Computed properties of WRhPt (Imm2)

WRhPt was modelled from TaRhPt (Imm2) by replacing Ta by W.

The geometry is from r2SCAN (our DFT code, 500 eV cutoff) under symmetry constraints. Values from the hybrid HSE06 (our DFT code) follow a separate relaxation.

Computing times, on virtual CPUs of a shared AMD EPYC server
Method | k-points | One run
r2SCAN (our DFT code) | 15×15×15 | 2.5 min on 1 CPU
MS-PBEl (VASP) | 15×15×15 | not given
r2SCAN+SOC (our DFT code) | 15×15×15 | 1.7 min on 2 CPUs
HSE06 (our DFT code) | 12×12×12 | 40 s on 8 CPUs
PBEsol+DMFT (w2dynamics) | 16×16×16 | not given
One run is the wall time to compute the 3-atom cell from scratch, at fixed geometry with those k-points, plus any analysis of its bands, orbitals and charges, which differs between methods. DMFT's k-points and times are for primitive cells, which can have fewer atoms, and one run covers its bands and all the iterations of its loop.

The plasma energy is the unscreened one, from the bands' slopes on the Fermi surface, which was sampled on a fine grid of its own, and not on the k-mesh. It is not the plasmon's energy, which is shifted by transitions between bands. Among metals that have been measured, Drude fits to optical data mostly come within 10% of such values for simple and noble metals. They are up to about 40% lower for transition metals and their compounds, and lower still for strongly correlated ones. The mean over directions is a root mean square. Spin-orbit coupling can matter with Pt and W: in tests on metals with 5d elements, it lowered the plasma energy by 5% typically and 17% at most. The resistivity is only the part that phonons cause in a perfect, ordered crystal, by the Boltzmann equation with harmonic phonons and no thermal expansion. In tests, half of 74 compounds measured 1.1 to 2 times r2SCAN's value, or 1.2 to 2.1 times PBEsol's, in part from their defects. A quarter measured more, carbides often several times as much, and a few about a third less than was computed. Spin-orbit coupling is left out, and can matter with Pt or W: in tests with Ta, W, Re, Ir and Pt, leaving it out put the resistivity 4 to 36% low. The mean over directions is the inverse of the mean conductivity, and is near a polycrystal's value. HSE06 tends to make a metal's bands too wide and its moments too large, so a GGA is often nearer to measurement.

data_WRhPt
_symmetry_space_group_name_H-M 'Imm2'
_symmetry_Int_Tables_number 44
_cell_length_a 2.745
_cell_length_b 3.874
_cell_length_c 8.314
_cell_angle_alpha 90
_cell_angle_beta 90
_cell_angle_gamma 90
loop_
_atom_site_label
_atom_site_fract_x
_atom_site_fract_y
_atom_site_fract_z
Rh1 0 0 0.6582
W1 0 0 0.9997
Pt1 0 0 0.3311

Method | Formation energy (eV/atom) | Volume per atom (Å³) | Resistivity from phonons at 300 K (mean over directions), in μΩ cm | Drude plasma energy (mean over directions), in eV
r2SCAN | −0.310 | 14.74 | 12.0 | 6.48
HSE06 | −0.371 | 14.56 | n/a | n/a

It has no band gap in r2SCAN, and the states at the Fermi level are mainly W d and Rh d. It has none in HSE06 either. Dynamical mean-field theory (PBEsol+DMFT in w2dynamics; U = 4.5 eV and J = 0.67 eV on Rh d) describes the paramagnet at 600 K. Such results depend on U and J. The paramagnet is a Fermi liquid. It has a mass enhancement of 1.0 and no large unscreened d moment.

At 0 K, r2SCAN finds no imaginary vibration in a supercell of 375 atoms.